Crystal record: PtFeCo6 (Cmmm)

This crystal was modelled from MnFeCo6 (Cmmm; itself made from FeCo3 by substitution) by replacing Mn by Pt.

How was it computed?
The geometry is from PBEsol (420 eV cutoff) under symmetry constraints. Values from the hybrid HSE06, the machine-learned potential PET-OMat-S and r2SCAN follow a separate relaxation.

Computing times, on virtual CPUs of a shared AMD EPYC server
Method | k-points | One run
PBEsol | 9×9×16 | 1.9 min on 2 CPUs
r2SCAN | 9×9×16 | 1.8 min on 2 CPUs
HSE06 | 7×7×13 | 94 s on 16 CPUs
HSE03 | 7×7×13 | 2 min on 16 CPUs
PET-OMat-S | n/a | under 1 s on 1 CPU
PBEsol+DMFT (w2dynamics) | 14×8×8 | not given
One run is the wall time to compute the 8-atom cell from scratch, at fixed geometry with those k-points, plus any analysis of its bands, orbitals and charges, which differs between methods. DMFT's k-points and times are for primitive cells, which can have fewer atoms, and one run covers its bands and all the iterations of its loop.

HSE06 tends to make a metal's bands too wide and its moments too large, so a GGA is often nearer to measurement. The density of states is a broadened average over interpolated bands, and can be 20% or more from the value at the Fermi level itself. Bulk PtFeCo6 was computed with parallel spins. At its relaxed geometry under PBEsol, one antiparallel start ends about 45 meV per magnetic atom higher, and no other order was tried.

Where are the atoms?
The crystal is orthorhombic (Cmmm). Its primitive cell in fractional coordinates:
a, b, c = 7.391, 7.391, 2.55 Å; α, β, γ = 90°, 90°, 139.9°
Pt 0.5 0.5 0
Fe 0 0 0
Co 0.6272 0.8903 0.5
Co 0.2514 0.7486 0
Co 0.3728 0.1097 0.5
Co 0.1097 0.3728 0.5
Co 0.7486 0.2514 0
Co 0.8903 0.6272 0.5

What is known of its stability?
At 0 K, PBEsol finds no imaginary vibration at the zone centre.

What does the calculation predict?
Property | PBEsol | HSE06 | PET-OMat-S | r2SCAN
Formation energy (eV/atom) | 0.011 | n/a | −0.010 | −0.044
Spin moment per atom (μB) | 1.60 | 2.00 | n/a | 1.83
Volume per atom (Å³) | 11.22 | n/a | 11.69 | 11.67
Bulk modulus (GPa) | 233 | n/a | 176 | 206
Density of states at E_F (states/eV per atom) | 1.08 | 0.27 | n/a | 0.77
Shear modulus (GPa) | 105 | n/a | 85 | 81

It has no band gap in PBEsol, and the states at the Fermi level are mainly Co d. It has none in HSE06 or HSE03 either. The hybrid HSE03 in a DFT program disagrees on the volume per atom, giving 12.62 Å³. Dynamical mean-field theory (PBEsol+DMFT in w2dynamics; U = 7.3 eV and J = 0.88 eV on Co d; U = 6.6 eV and J = 0.82 eV on Fe d) describes the paramagnet at 600 K. Such results depend on U and J. The paramagnet is a metal whose carriers scatter off the localised d electrons of Fe, so no mass enhancement is given. It has unscreened d moments of up to 2.2 μB.